Relaxed structures: PdTe2

One point defect at a time was put into PdTe2: Te vacancy; Pd vacancy. The perfect cell has 24 atoms. Its lattice was held, and the atoms relaxed.

A neutral Te vacancy in PdTe2 (Pa-3), 24-atom cell, relaxed in rev-vdW-DF2 (VASP):
{"group": "R3", "cell": {"a": 9.405, "c": 23.037}, "sites": [["Pd", "3a", 0, 0, 0.0002], ["Pd", "3a", 0, 0, 0.5005], ["Pd", "9b", 0.0004, 0.501, 0.0016], ["Pd", "9b", 0.0079, 0.5032, 0.4999], ["Te", "3a", 0, 0, 0.3049], ["Te", "3a", 0, 0, 0.6853], ["Te", "3a", 0, 0, 0.8125], ["Te", "9b", 0.0044, 0.2527, 0.4394], ["Te", "9b", 0.0046, 0.2543, 0.9371], ["Te", "9b", 0.0853, 0.6826, 0.2276], ["Te", "9b", 0.0884, 0.6713, 0.7317]]}

A neutral Pd vacancy in PdTe2 (Pa-3), 24-atom cell, relaxed in rev-vdW-DF2 (VASP):
{"group": "R-3", "cell": {"a": 9.405, "c": 23.037}, "sites": [["Pd", "3b", 0, 0, 0.5], ["Pd", "9d", 0, 0.5, 0.5], ["Pd", "9e", 0, 0.5, 0], ["Te", "6c", 0, 0, 0.1818], ["Te", "6c", 0, 0, 0.3149], ["Te", "18f", 0.0022, 0.7519, 0.4379], ["Te", "18f", 0.0083, 0.7568, 0.9405]]}
